Crystal record: Pt4CuAuIn2 (P4/mmm)

Pt4CuAuIn2 was modelled from Pt2CuIn (I4/mmm) by making a 1 + 1 superlattice of Cu and Au (001) planes.

How was it computed?
r2SCAN: meta-GGA DFT (VASP), gave the structure
PBEsol: plane-wave DFT (Quantum ESPRESSO), relaxed for itself
SevenNet-l3i5: machine-learned potential, relaxed for itself

Computing times, on virtual CPUs of a shared Intel Xeon server
Method | k-points | One run
r2SCAN (VASP) | 9×9×5 | not given
r2SCAN (GPAW) | 9×9×5 | 2 min on 8 CPUs
PBEsol (Quantum ESPRESSO) | 9×9×5 | not given
TPSS (VASP) | 9×9×5 | not given
TM (VASP) | 9×9×5 | not given
SevenNet-l3i5 | n/a | under 1 s on 1 CPU
One run is the wall time to compute the 8-atom cell from scratch, at fixed geometry with those k-points, plus any analysis of its bands, orbitals and charges, which differs between methods.

The density of states is a broadened average over interpolated bands, and can be 20% or more from the value at the Fermi level itself.

Where are the atoms?
The crystal is tetragonal (P4/mmm). Its primitive cell in extended XYZ format, in Å:
8
Lattice="0 -4.1173 0 -4.1173 0 0 0 0 -7.6259" pbc="T T T"
Au 0 0 0
Cu -2.059 -2.059 -3.813
In -2.059 -2.059 0
In 0 0 -3.813
Pt 0 -2.059 -5.638
Pt -2.059 0 -1.987
Pt -2.059 0 -5.638
Pt 0 -2.059 -1.987

What is known of its stability?
At 0 K, SevenNet-l3i5 finds no imaginary vibration in a supercell of 32 atoms.

What does the calculation predict?
Property | Method and value
Formation energy (eV/atom) | r2SCAN gives −0.393, PBEsol gives −0.344, SevenNet-l3i5 gives −0.359
Volume per atom (Å³) | r2SCAN gives 16.16, PBEsol gives 15.77, SevenNet-l3i5 gives 16.55
Bulk modulus (GPa) | SevenNet-l3i5 gives 168
Density of states within 0.4 eV of E_F (states/eV per atom) | r2SCAN gives 0.26, PBEsol gives 0.27

It has no band gap in r2SCAN.